Relaxed structures: Hf3Ru2Ir

In Hf3Ru2Ir, every Ir atom was replaced by Ni, Cu or Pd. Each began in the structure of Hf3Ru2Ir, and the atoms and the lattice relaxed within its symmetry.

Hf3Ru2Cu (P4/mmm), relaxed in PBEsol:
{"group": "P4/mmm", "cell": {"a": 3.192, "c": 9.717}, "sites": [["Cu", "1d", 0.5, 0.5, 0.5], ["Hf", "1a", 0, 0, 0], ["Hf", "2g", 0, 0, 0.3321], ["Ru", "2h", 0.5, 0.5, 0.1671]]}

Hf3Ru2Ni (P4/mmm), held on the lattice of Hf3Ru2Ir, relaxed in r2SCAN:
{"group": "P4/mmm", "cell": {"a": 3.268, "c": 9.572}, "sites": [["Hf", "1a", 0, 0, 0], ["Hf", "2g", 0, 0, 0.3381], ["Ni", "1d", 0.5, 0.5, 0.5], ["Ru", "2h", 0.5, 0.5, 0.1695]]}

Hf3Ru2Ni (P4/mmm), held on the lattice of Hf3Ru2Ir, relaxed in PBEsol:
{"group": "P4/mmm", "cell": {"a": 3.247, "c": 9.515}, "sites": [["Hf", "1a", 0, 0, 0], ["Hf", "2g", 0, 0, 0.3377], ["Ni", "1d", 0.5, 0.5, 0.5], ["Ru", "2h", 0.5, 0.5, 0.1693]]}
